Relaxed structures: In2AlPSb2

In In2AlPSb2, a fraction x of the Al atoms was replaced by Ga. Every composition used one cell of 12 atoms with 2 of these sites, and the atoms and the lattice relaxed.

In2AlPSb2 (P1), relaxed in r2SCAN (our DFT code):
12
Lattice="4.6066 -2.1951 5.5722 2.6661 -4.3907 -5.6002 2.6662 4.3906 -5.6001" pbc="T T T"
In 5.812 -2.196 -7.457
Sb 7.264 -2.195 -5.022
Al 6.743 -4.39 -3.587
Al 6.743 0 -3.587
Sb 4.08 -4.391 -3.318
Sb 4.08 0 -3.318
In 3.146 -2.196 -1.857
P 7.877 -4.39 -1.515
P 7.878 0 -1.515
In 7.313 -2.195 -0.214
Sb 4.597 -2.195 0.578
In 4.647 -2.195 5.386

In2AlPSb2 (P1), relaxed in PBEsol (our DFT code):
12
Lattice="4.5851 -2.185 5.5455 2.6521 -4.3706 -5.5722 2.6525 4.3705 -5.572" pbc="T T T"
In 5.779 -2.186 -7.421
Sb 7.227 -2.185 -5.002
Al 6.712 -4.37 -3.569
Al 6.713 0 -3.569
Sb 4.058 -4.371 -3.302
Sb 4.059 0 -3.301
In 3.127 -2.186 -1.849
P 7.841 -4.37 -1.497
P 7.841 0 -1.497
In 7.278 -2.185 -0.212
Sb 4.575 -2.185 0.57
In 4.625 -2.185 5.36

In2AlPSb2 (P1), relaxed in r2SCAN0+SOC (our DFT code):
12
Lattice="4.5764 -2.1796 5.5378 2.6494 -4.359 -5.566 2.6497 4.3595 -5.5663" pbc="T T T"
In 5.778 -2.179 -7.411
Sb 7.22 -2.18 -4.998
Al 6.697 -4.36 -3.569
Al 6.697 0 -3.569
Sb 4.05 -4.359 -3.297
Sb 4.05 0 -3.297
In 3.128 -2.179 -1.845
P 7.829 -4.359 -1.502
P 7.829 0.001 -1.502
In 7.266 -2.179 -0.21
Sb 4.571 -2.181 0.568
In 4.617 -2.179 5.356

In2AlPSb2 (P1), relaxed in HSE06 (VASP):
12
Lattice="4.5985 -2.1919 5.5658 2.6636 -4.3827 -5.5949 2.6635 4.3834 -5.5955" pbc="T T T"
In 5.806 -2.191 -7.451
Sb 7.254 -2.192 -5.021
Al 6.733 -4.383 -3.585
Al 6.733 0 -3.585
Sb 4.073 -4.383 -3.315
Sb 4.073 0 -3.315
In 3.143 -2.191 -1.856
P 7.868 -4.383 -1.513
P 7.868 0 -1.513
In 7.302 -2.191 -0.215
Sb 4.591 -2.192 0.574
In 4.638 -2.191 5.381

In2AlPSb2 (P1), relaxed in LDA (CP2K):
12
Lattice="4.5485 -2.1677 5.5009 2.6296 -4.3359 -5.5263 2.6299 4.3359 -5.5261" pbc="T T T"
In 5.735 -2.168 -7.358
Sb 7.168 -2.167 -4.957
Al 6.653 -4.336 -3.545
Al 6.653 0 -3.545
Sb 4.025 -4.336 -3.272
Sb 4.025 0 -3.272
In 3.105 -2.168 -1.832
P 7.774 -4.336 -1.488
P 7.774 0 -1.488
In 7.219 -2.168 -0.205
Sb 4.538 -2.167 0.569
In 4.59 -2.168 5.321

In4AlGaP2Sb4 (P1), relaxed in PBEsol (our DFT code):
12
Lattice="4.5814 -2.1806 5.5461 2.651 -4.3625 -5.5738 2.6512 4.3619 -5.5733" pbc="T T T"
In 5.773 -2.182 -7.421
Sb 7.223 -2.185 -5.001
Ga 6.705 -4.362 -3.581
Al 6.706 -0.001 -3.562
Sb 4.065 -4.362 -3.303
Sb 4.054 0 -3.304
In 3.129 -2.181 -1.846
P 7.829 -4.361 -1.509
P 7.838 -0.001 -1.495
In 7.271 -2.183 -0.214
Sb 4.57 -2.176 0.575
In 4.626 -2.179 5.361

In4AlGaP2Sb4 (P1), relaxed in r2SCAN0+SOC (our DFT code):
12
Lattice="4.5726 -2.176 5.5378 2.6476 -4.351 -5.5661 2.6478 4.3519 -5.5667" pbc="T T T"
In 5.77 -2.175 -7.409
Sb 7.215 -2.181 -4.996
Ga 6.688 -4.351 -3.579
Al 6.689 -0.001 -3.562
Sb 4.054 -4.351 -3.297
Sb 4.045 0.001 -3.299
In 3.129 -2.174 -1.841
P 7.818 -4.35 -1.51
P 7.826 0 -1.5
In 7.259 -2.176 -0.212
Sb 4.566 -2.173 0.573
In 4.617 -2.174 5.356

In4AlGaP2Sb4 (P1), relaxed in HSE06 (VASP):
12
Lattice="4.5977 -2.1897 5.5701 2.663 -4.3765 -5.5984 2.6628 4.3782 -5.5999" pbc="T T T"
In 5.803 -2.188 -7.454
Sb 7.254 -2.189 -5.025
Ga 6.728 -4.377 -3.598
Al 6.73 -0.001 -3.58
Sb 4.075 -4.378 -3.317
Sb 4.071 0.001 -3.317
In 3.144 -2.188 -1.855
P 7.864 -4.376 -1.516
P 7.868 0 -1.511
In 7.301 -2.189 -0.214
Sb 4.59 -2.19 0.575
In 4.641 -2.187 5.385

In4AlGaP2Sb4 (P1), relaxed in LDA (CP2K):
12
Lattice="4.5454 -2.1639 5.5025 2.6288 -4.3285 -5.5287 2.6289 4.3282 -5.5284" pbc="T T T"
In 5.73 -2.165 -7.359
Sb 7.165 -2.168 -4.958
Ga 6.646 -4.329 -3.556
Al 6.647 -0.001 -3.54
Sb 4.03 -4.328 -3.273
Sb 4.022 0.001 -3.275
In 3.108 -2.163 -1.83
P 7.765 -4.327 -1.497
P 7.772 -0.001 -1.488
In 7.214 -2.165 -0.207
Sb 4.535 -2.161 0.572
In 4.59 -2.163 5.323

In2GaPSb2 (Cm), relaxed in r2SCAN (our DFT code):
{"group": "Cm", "cell": {"a": 14.45, "b": 4.376, "c": 6.203, "beta": 115.03}, "sites": [["Ga", "2a", 0.1537, 0.5, 0.6696], ["In", "2a", 0.0032, 0, 0.9729], ["In", "2a", 0.344, 0, 0.3589], ["P", "2a", 0.0074, 0.5, 0.7485], ["Sb", "2a", 0.1642, 0, 0.4361], ["Sb", "2a", 0.3274, 0.5, 0.064]]}

In2GaPSb2 (started in Cm), relaxed in PBEsol (our DFT code):
12
Lattice="4.5806 -2.1757 5.5512 2.6521 -4.3519 -5.58 2.6524 4.3518 -5.5798" pbc="T T T"
In 5.777 -2.177 -7.425
Sb 7.223 -2.175 -5.003
Ga 6.703 -4.352 -3.578
Ga 6.703 0 -3.578
Sb 4.065 -4.352 -3.309
Sb 4.065 0 -3.309
In 3.125 -2.177 -1.845
P 7.832 -4.351 -1.51
P 7.832 0.001 -1.51
In 7.276 -2.176 -0.215
Sb 4.571 -2.175 0.577
In 4.624 -2.176 5.365

In2GaPSb2 (started in Cm), relaxed in r2SCAN0+SOC (our DFT code):
12
Lattice="4.5688 -2.172 5.5375 2.6457 -4.3428 -5.566 2.646 4.3439 -5.5667" pbc="T T T"
In 5.77 -2.17 -7.406
Sb 7.208 -2.172 -4.991
Ga 6.681 -4.343 -3.573
Ga 6.681 0 -3.574
Sb 4.05 -4.343 -3.298
Sb 4.05 0 -3.298
In 3.124 -2.171 -1.84
P 7.814 -4.343 -1.508
P 7.814 0 -1.509
In 7.258 -2.171 -0.212
Sb 4.562 -2.172 0.575
In 4.612 -2.171 5.354

In2GaPSb2 (started in Cm), relaxed in HSE06 (VASP):
12
Lattice="4.5961 -2.1866 5.5707 2.661 -4.3706 -5.5983 2.6607 4.372 -5.5995" pbc="T T T"
In 5.801 -2.185 -7.451
Sb 7.249 -2.186 -5.021
Ga 6.723 -4.371 -3.591
Ga 6.723 0 -3.592
Sb 4.073 -4.371 -3.316
Sb 4.073 0 -3.317
In 3.14 -2.186 -1.852
P 7.86 -4.371 -1.514
P 7.86 0 -1.515
In 7.3 -2.185 -0.213
Sb 4.588 -2.186 0.578
In 4.64 -2.186 5.386
